Relaxed structures: YTaO4

Shear strain was applied to YTaO4 between [010] and [100]. The strain is the decrease of the right angle between them, in hundredths of a radian. Indices refer to the conventional cell of the ordered crystal (P2/c). Only the atoms relaxed in the strained cells.

YTaO4 (P2/c), +2.25% shear strain between [010] and [100], relaxed in PBE (VASP):
{"group": "P-1", "cell": {"a": 5.148, "b": 5.335, "c": 5.539, "alpha": 89.85, "beta": 88.71, "gamma": 83.54}, "sites": [["O", "2i", 0.2485, 0.4001, 0.9123], ["O", "2i", 0.2501, 0.8993, 0.0885], ["O", "2i", 0.2693, 0.0014, 0.568], ["O", "2i", 0.2705, 0.5005, 0.4336], ["Ta", "2i", 0.497, 0.7522, 0.3081], ["Y", "2i", 0.0007, 0.2521, 0.2312]]}

YTaO4 (P2/c), +4.5% shear strain between [010] and [100], relaxed in PBE (VASP):
{"group": "P-1", "cell": {"a": 5.149, "b": 5.335, "c": 5.54, "alpha": 89.71, "beta": 87.42, "gamma": 83.54}, "sites": [["O", "2i", 0.2479, 0.4014, 0.9126], ["O", "2i", 0.2513, 0.8998, 0.0888], ["O", "2i", 0.2684, 0.0024, 0.5688], ["O", "2i", 0.2709, 0.5007, 0.4341], ["Ta", "2i", 0.4941, 0.7545, 0.3076], ["Y", "2i", 0.0015, 0.2542, 0.2318]]}

YTaO4 (P2/c), +6.75% shear strain between [010] and [100], relaxed in PBE (VASP):
{"group": "P-1", "cell": {"a": 5.151, "b": 5.335, "c": 5.542, "alpha": 89.56, "beta": 86.13, "gamma": 83.53}, "sites": [["O", "2i", 0.2474, 0.4034, 0.9129], ["O", "2i", 0.2529, 0.901, 0.0888], ["O", "2i", 0.2673, 0.0039, 0.5695], ["O", "2i", 0.271, 0.5015, 0.4344], ["Ta", "2i", 0.4915, 0.7569, 0.3067], ["Y", "2i", 0.0027, 0.2564, 0.233]]}
